Computed properties of Sr3CaMg6Ga2 (R3m)

This crystal was derived from Ca2Mg3Ga (R-3m) by replacing 75% of the Ca by Sr in an ordered pattern.

How was it computed?
Our DFT code relaxed the cell in r2SCAN, with our DFT code's soft PAW datasets, plane waves to 500 eV, Gaussian smearing of 0.1 eV. A copy was also relaxed with PBEsol (our DFT code) and the machine-learned potential PET-OMat-S.

Computing times, on virtual CPUs of a shared AMD EPYC server
Method | k-points | One run
r2SCAN (our DFT code) | 6×6×6 | 2.1 min on 1 CPU
PBEsol (our DFT code) | 6×6×6 | 76 s on 1 CPU
SCAN (VASP) | 6×6×6 | not given
PET-OMat-S | n/a | under 1 s on 1 CPU
One run is the wall time to compute the 12-atom cell from scratch, at fixed geometry with those k-points, plus any analysis of its bands, orbitals and charges, which differs between methods.

The density of states is a broadened average over interpolated bands, and can be 20% or more from the value at the Fermi level itself.

Where are the atoms?
The crystal is trigonal (R3m). Its primitive cell in fractional coordinates:
a, b, c = 6.167, 6.167, 10.757 Å; α, β, γ = 90°, 106.66°, 60°
Mg 0.0033 0.2474 0.254
Mg 0.9973 0.7515 0.746
Mg 0.0033 0.7493 0.254
Mg 0.9973 0.2513 0.746
Mg 0.5014 0.7493 0.254
Mg 0.4975 0.2513 0.746
Ca 0.3729 0.8136 0.5593
Sr 0.3725 0.3138 0.0587
Sr 0.6268 0.6866 0.9402
Sr 0.6286 0.1857 0.4429
Ga 0.9987 0.0006 0.9981
Ga 0.0005 0.4997 0.5008

What does the calculation predict?
Property | r2SCAN | PBEsol | PET-OMat-S
Formation energy (eV/atom) | −0.195 | −0.191 | −0.153
Volume per atom (Å³) | 27.86 | 27.13 | 28.30
Bulk modulus (GPa) | n/a | 31 | 24
Density of states within 0.4 eV of E_F (states/eV per atom) | 0.62 | 0.66 | n/a
Shear modulus (GPa) | n/a | 20 | 13

It has no band gap in r2SCAN. rMS-RPBEl in the program VASP has no result, as its relaxation didn't settle in 14 steps.

What is known of its stability?
At 0 K, r2SCAN finds no imaginary vibration at the zone centre. Its r2SCAN energy of mixing from Ca2Mg3Ga and Sr2Mg3Ga in the R-3m structure is +3 meV/atom.